Al2F3 (C2/m)

Al2F3 was built from In2F3 (C2/m) by replacing In by Al.

We optimised the atoms and lattice with plane-wave r2SCAN in VASP, keeping the symmetry. For comparison we relaxed it with PBEsol (GPAW) and the machine-learned potential PET-MAD-S 1.6.

Computing times, on virtual CPUs of a shared Intel Xeon server
Method | k-points | One run
r2SCAN (VASP) | 7×5×7 | not given
PBEsol (GPAW) | 7×5×7 | 4 min on 6 CPUs
MS2 (GPAW) | 7×5×7 | 15 min on 8 CPUs
r2SCAN-L (VASP) | 7×5×7 | not given
HSE06 (VASP) | 8×6×8 | not given
PET-MAD-S 1.6 | n/a | under 1 s on 1 CPU
One run is the wall time to compute the 10-atom cell from scratch, at fixed geometry with those k-points, plus any analysis of its bands, orbitals and charges, which differs between methods. HSE06 (VASP) takes its exact exchange from every second k-point along each axis.

An atom moved by 1.7 Å as the cell relaxed, so its bonds may not be those that it was built with. The cell's proportions changed by 49% as it relaxed. Optical values are for the mean permittivity over polarisations, from direct transitions, broadened by 0.1 eV or more, and lack excitons, local fields and phonons. They have a k-mesh of their own (10×8×10), which can leave them a few per cent off. In tests on transparent crystals, the index at 589 nm was typically 11% too high in PBEsol and 6% too high in r2SCAN. In tests on known crystals, the index and extinction at 193 nm were typically 0.1 off, and at times 0.6. The density of states is a broadened average over interpolated bands, and can be 20% or more from the value at the Fermi level itself.

data_Al2F3
_symmetry_space_group_name_H-M 'C2/m'
_symmetry_Int_Tables_number 12
_cell_length_a 13.647
_cell_length_b 3.623
_cell_length_c 6.996
_cell_angle_alpha 90
_cell_angle_beta 105.33
_cell_angle_gamma 90
loop_
_atom_site_label
_atom_site_fract_x
_atom_site_fract_y
_atom_site_fract_z
F1 0.0746 0 0.4036
F2 0.1431 0 0.7723
F3 0.4753 0 0.2054
Al1 0.0207 0 0.8324
Al2 0.2008 0 0.5671

At 0 K, PET-MAD-S 1.6 finds a vibration that is very soft or unstable.

Property | Method and value
Formation energy (eV/atom) | r2SCAN gives −2.690, PBEsol gives −2.411, PET-MAD-S 1.6 gives −2.676
Volume per atom (Å³) | r2SCAN gives 16.68, PBEsol gives 17.19, PET-MAD-S 1.6 gives 17.55
Reflectance at 589 nm (%) | r2SCAN gives 9.0, PBEsol gives 9.6
Refractive index at 589 nm | r2SCAN gives 1.62, PBEsol gives 1.70
Extinction coefficient at 193 nm | r2SCAN gives 0.36, PBEsol gives 0.67
Bulk modulus (GPa) | PET-MAD-S 1.6 gives 41
Density of states at E_F (states/eV per atom) | r2SCAN gives 0.05, PBEsol gives 0.06

It has no band gap in r2SCAN, and the states at the Fermi level are mainly Al s, Al p and F p.